Crystal record: KBC (P-6m2)

This crystal was modelled from NaBC (P-6m2) by replacing Na by K.

PBEsol: plane-wave DFT (Quantum ESPRESSO), gave the structure
HSE06: hybrid DFT (VASP), relaxed for itself
PET-OMat-S: machine-learned potential, relaxed for itself
r2SCAN: meta-GGA DFT (VASP), relaxed for itself

Computing times, on virtual CPUs of a shared Intel Xeon server
Method | k-points | One run
PBEsol (Quantum ESPRESSO) | 12×12×7 | 33 s on 1 CPU
r2SCAN (VASP) | 12×12×7 | not given
mBEEF (VASP) | 12×12×7 | not given
MN12-SX (VASP) | 7×7×4 | not given
HSE06 (VASP) | 12×12×6 | not given
RPA@r2SCAN (VASP) | n/a | not given
PET-OMat-S | n/a | 1.4 s on 1 CPU
One run is the wall time to compute the 3-atom cell from scratch, at fixed geometry with those k-points, plus any analysis of its bands, orbitals and charges, which differs between methods. HSE06 (VASP) takes its exact exchange from every second k-point along each axis. The RPA's time for a cell covers about twenty starts of its program, on the primitive cell and several k-meshes, which count as one run.

The formation energy's elemental references include diamond-cubic C. A review of the runs doubts the highest phonon at Γ from PBEsol (Quantum ESPRESSO), as the smearing may have much effect on the result.

data_KBC
_symmetry_space_group_name_H-M 'P-6m2'
_symmetry_Int_Tables_number 187
_cell_length_a 2.845
_cell_length_b 2.845
_cell_length_c 4.828
_cell_angle_alpha 90
_cell_angle_beta 90
_cell_angle_gamma 120
loop_
_atom_site_label
_atom_site_fract_x
_atom_site_fract_y
_atom_site_fract_z
B1 0.3333 0.6667 0.5
C1 0.6667 0.3333 0.5
K1 0 0 0

B has 3 C at 1.64 Å.

Property | PBEsol | HSE06 | PET-OMat-S | r2SCAN
Band gap (eV) | 0.09 | 0.68 | n/a | 0.36
Formation energy (eV/atom) | 0.203 | 0.253 | 0.236 | 0.121
Volume per atom (Å³) | 11.28 | 11.53 | 11.69 | 11.57
Bulk modulus (GPa) | 126 | n/a | 115 | 127
Harmonic-mean electron mass (m_e) | n/a | n/a | n/a | 0.210
Shear modulus (GPa) | 100 | n/a | 89 | 101
Debye temperature from elasticity (K) | 840 | n/a | 795 | 849
Highest TO phonon at Γ (cm⁻¹) | 921 | n/a | 871 | 987

At 0 K, PBEsol finds no imaginary vibration at the zone centre. In PBEsol it is unstable against its elements. The RPA's numerical error is about 5 meV per atom in a crystal with a clear gap and 15 in one without, or at times three times that, so it doesn't resolve smaller differences. In RPA@r2SCAN (VASP), at the PBEsol geometry and so with some strain energy, this crystal's formation energy from the elements is 0.143 eV/atom.